Computed properties of Fe3Mn3Pt2Ni2 (Pm)

This crystal was built from Fe3Co3Pt2Ni2 (Pm; itself made from CoFe by substitution) by replacing Co by Mn.

Method
The geometry is from PBEsol (GPAW, 650 eV cutoff) under symmetry constraints.

Computing times, on virtual CPUs of a shared Intel Xeon server
Method | k-points | One run
PBEsol (GPAW) | 5×11×5 | 18 min on 8 CPUs
One run is the wall time to compute the 10-atom cell from scratch, at fixed geometry with those k-points, plus any analysis of its bands, orbitals and charges, which differs between methods.

The formation energy's elemental references include antiferromagnetic fcc Mn. The density of states is a broadened average over interpolated bands, and can be 20% or more from the value at the Fermi level itself. The spins were started parallel, and another order may lie lower.

Structure
data_Fe3Mn3Pt2Ni2
_symmetry_space_group_name_H-M 'Pm'
_symmetry_Int_Tables_number 6
_cell_length_a 6.507
_cell_length_b 2.804
_cell_length_c 6.609
_cell_angle_alpha 90
_cell_angle_beta 90.99
_cell_angle_gamma 90
loop_
_atom_site_label
_atom_site_fract_x
_atom_site_fract_y
_atom_site_fract_z
Fe1 0.6166 0 0.8003
Fe2 0.1944 0 0.6145
Fe3 0.7804 0 0.4007
Mn1 0.5 0.5 0.521
Mn2 0.0756 0.5 0.3172
Mn3 0.7012 0.5 0.0916
Ni1 0.8923 0.5 0.6729
Ni2 0.3338 0.5 0.8792
Pt1 0.0124 0 0.9894
Pt2 0.3933 0 0.2132

Properties
Formation energy (eV/atom): PBEsol gives 0.040
Spin moment per atom (μB): PBEsol gives 1.60
Volume per atom (Å³): PBEsol gives 12.06
Density of states at E_F (states/eV per atom): PBEsol gives 1.21

It has no band gap in PBEsol, and the states at the Fermi level are mainly Mn d, Fe d and Ni d. The machine-learned potential SevenNet-0 has no result, as it relaxes the parent to another structure.

Stability
In PBEsol it is unstable against its elements.